Computed properties of Y3Ag4InTe8 (C2/m)

This crystal was modelled from Y3Ag4InS8 (C2/m) by replacing S by Te.

How was it computed?
We optimised the atoms and lattice with plane-wave PBEsol in our DFT code, keeping the symmetry. We then ran the hybrid HSE06 (our DFT code) and the hybrid M05 (VASP) on the result.

Computing times, on virtual CPUs of a shared Intel Xeon server
Method | k-points | One run
PBEsol (our DFT code) | 4×4×4 | 4 min on 2 CPUs
r2SCAN (VASP) | 4×4×4 | not given
HSE06 (our DFT code) | 2×2×2 | 3.5 min on 2 CPUs
M05 (VASP) | 2×2×2 | not given
One run is the wall time to compute the 16-atom cell from scratch, at fixed geometry with those k-points, plus any analysis of its bands, orbitals and charges, which differs between methods.

Spin-orbit coupling is left out of the properties listed below, though the crystal holds Te. M05 is a global hybrid meta-GGA of the Minnesota family, with many parameters that were fitted to molecules. M05 typically makes a semiconductor's gap 0.8 eV too wide.

Where are the atoms?
data_Y3Ag4InTe8
_symmetry_space_group_name_H-M 'C2/m'
_symmetry_Int_Tables_number 12
_cell_length_a 15.344
_cell_length_b 8.818
_cell_length_c 9.949
_cell_angle_alpha 90
_cell_angle_beta 121.81
_cell_angle_gamma 90
loop_
_atom_site_label
_atom_site_fract_x
_atom_site_fract_y
_atom_site_fract_z
Te1 0.0996 0 0.3052
Te2 0.5976 0 0.307
Te3 0.3519 0.2453 0.3071
Y1 0 0 0.5
Y2 0.25 0.25 0.5
Ag1 0 0 0
Ag2 0 0.5 0
Ag3 0.25 0.25 0
In1 0 0.5 0.5

Y has 6 Te at 3.03 to 3.05 Å; In has 6 Te at 2.99 Å.

What does the calculation predict?
Property | Method and value
Band gap (eV) | PBEsol gives 0.00, HSE06 gives 0.41, M05 gives 1.24
Formation energy (eV/atom) | PBEsol gives −0.550
Volume per atom (Å³) | PBEsol gives 35.75
Highest TO phonon at Γ (cm⁻¹) | PBEsol gives 224

It has no band gap in PBEsol.

What is known of its stability?
At 0 K, PBEsol finds almost no stiffness against one strain. The machine-learned potential MACE-MPA-0 relaxes the crystal into a higher symmetry, or very nearly so.